Computed properties of BaCa3Zn4Sn4 (Cm)

BaCa3Zn4Sn4 was derived from CaZnSn (P63mc) by replacing 25% of the Ca by Ba in an ordered pattern.

How was it computed?
VASP relaxed the cell in PBEsol, with PBE PAW potentials (Ca_sv, Zn, Sn_d, Ba_sv_GW), a 520 eV cutoff, Gaussian smearing of 0.1 eV.

Computing times, on virtual CPUs of a shared Intel Xeon server
Method | k-points | One run
PBEsol (VASP) | 7×7×7 | 4 min on 16 CPUs
One run is the wall time to compute the 12-atom cell from scratch, at fixed geometry with those k-points, plus any analysis of its bands, orbitals and charges, which differs between methods.

The density of states is a broadened average over interpolated bands, and can be 20% or more from the value at the Fermi level itself.

Where are the atoms?
{"space_group": "Cm (No. 8)", "abc_angstrom": [17.56, 4.674, 8.069], "angles": [90, 117.29, 90], "sites": [["Ba", "2a", 0.9973, 0, 0.9943], ["Ca", "2a", 0.5008, 0, 0.5024], ["Ca", "2a", 0.2503, 0, 0.2492], ["Ca", "2a", 0.7508, 0, 0.7523], ["Zn", "2a", 0.1066, 0, 0.4449], ["Zn", "2a", 0.6142, 0, 0.9426], ["Zn", "2a", 0.8355, 0, 0.5029], ["Zn", "2a", 0.3439, 0, 0.0104], ["Sn", "2a", 0.3788, 0, 0.7024], ["Sn", "2a", 0.8838, 0, 0.2267], ["Sn", "2a", 0.6428, 0, 0.3128], ["Sn", "2a", 0.1457, 0, 0.8097]]}

What does the calculation predict?
Formation energy (eV/atom): PBEsol gives −0.526
Volume per atom (Å³): PBEsol gives 24.52
Density of states within 0.4 eV of E_F (states/eV per atom): PBEsol gives 0.18

It has no band gap in PBEsol. The machine-learned potential SevenNet-l3i5 has no result, as it relaxes the crystal to another structure.